Ti2ZnGa (P4/mmm)

This crystal was modelled from Ti2ZnAl (P4/mmm) by replacing Al by Ga.

r2SCAN: meta-GGA DFT (our DFT code), gave the structure
HSE06: hybrid DFT (our DFT code), relaxed for itself

Computing times, on virtual CPUs of a shared AMD EPYC server
Method | k-points | One run
r2SCAN (our DFT code) | 14×14×5 | 34 s on 1 CPU
r2SCAN+SOC (our DFT code) | 14×14×5 | 62 s on 1 CPU
HSE06 (our DFT code) | 11×11×4 | 59 s on 2 CPUs
One run is the wall time to compute the 4-atom cell from scratch, at fixed geometry with those k-points, plus any analysis of its bands, orbitals and charges, which differs between methods.

The plasma energy is the unscreened one, from the bands' slopes on the Fermi surface, which was sampled on a fine grid of its own, and not on the k-mesh. It is not the plasmon's energy, which is shifted by transitions between bands. Among metals that have been measured, Drude fits to optical data mostly come within 10% of such values for simple and noble metals. They are up to about 40% lower for transition metals and their compounds, and lower still for strongly correlated ones. The mean over directions is a root mean square. The resistivity is only the part that phonons cause in a perfect, ordered crystal, by the Boltzmann equation with harmonic phonons and no thermal expansion. In tests, half of 74 compounds measured 1.1 to 2 times r2SCAN's value, or 1.2 to 2.1 times PBEsol's, in part from their defects. A quarter measured more, carbides often several times as much, and a few about a third less than was computed. The mean over directions is the inverse of the mean conductivity, and is near a polycrystal's value. HSE06 tends to make a metal's bands too wide and its moments too large, so a GGA is often nearer to measurement.

The crystal is tetragonal (P4/mmm). Its primitive cell in POSCAR format:
Ti2ZnGa
1.0
2.7957 0 0
0 2.7957 0
0 0 7.8254
Ga Ti Zn
1 2 1
Direct
0.5 0.5 0.5
0 0 0.251
0 0 0.749
0.5 0.5 0

Method | Formation energy (eV/atom) | Volume per atom (Å³) | Resistivity from phonons at 300 K (mean over directions), in μΩ cm | Drude plasma energy (mean over directions), in eV
r2SCAN | −0.383 | 15.29 | 23.8 | 4.28
HSE06 | −0.346 | 15.44 | n/a | n/a

It has no band gap in r2SCAN, and the states at the Fermi level are mainly Ti d. It has none in HSE06 either. rMS-RPBEl in the program VASP has no result, as its relaxation didn't settle in 14 steps.

At 0 K, r2SCAN finds no imaginary vibration in a supercell of 200 atoms.